Orthorhombic TaHf2NbGe4 from first principles

TaHf2NbGe4 was built from TiHf2NbSi4 (Pmm2; itself made from TiSi by substitution) by replacing Ti by Ta, then replacing Si by Ge.

Structure relaxed by PBEsol in a DFT program. Relaxed separately: the machine-learned potential PET-OMat-S and r2SCAN.

Computing times, on virtual CPUs of a shared Intel Xeon (Granite Rapids) server
Method | k-points | One run
PBEsol | 9×5×7 | 93 s on 1 CPU
r2SCAN | 9×5×7 | 2.8 min on 1 CPU
PET-OMat-S | n/a | under 1 s on 1 CPU
One run is the wall time to compute the 8-atom cell from scratch, at fixed geometry with those k-points, plus any analysis of its bands, orbitals and charges, which differs between methods.

A machine-learned potential finds that this structure, once disturbed, distorts and gains at least 12 meV per atom. The density of states is a broadened average over interpolated bands, and can be 20% or more from the value at the Fermi level itself. PBEsol: This metal's phonons change too much with the k-mesh or smearing to give.

The crystal is orthorhombic (Pmmm). Its primitive cell in fractional coordinates:
a, b, c = 3.746, 7.64, 4.826 Å; α, β, γ = 90°, 90°, 90°
Ge 0 0.7438 0.5508
Ge 0 0.2562 0.5508
Ge 0.5 0.2554 0.0508
Ge 0.5 0.7446 0.0508
Ta 0.5 0.5 0.5508
Nb 0 0.5 0.0508
Hf 0.5 0 0.5508
Hf 0 0 0.0508

At 0 K, PBEsol finds no imaginary vibration at the zone centre, though PET-OMat-S finds it unstable, with imaginary vibration at the zone centre (down to 33i cm⁻¹).

Property | PBEsol | PET-OMat-S | r2SCAN
Formation energy (eV/atom) | −0.354 | −0.283 | −0.294
Volume per atom (Å³) | 17.27 | 18.00 | 17.66
Bulk modulus (GPa) | n/a | 131 | n/a
Density of states at E_F (states/eV per atom) | 0.47 | n/a | 0.46

It has no band gap in PBEsol, and the states at the Fermi level are mainly Hf d, Nb d and Ta d.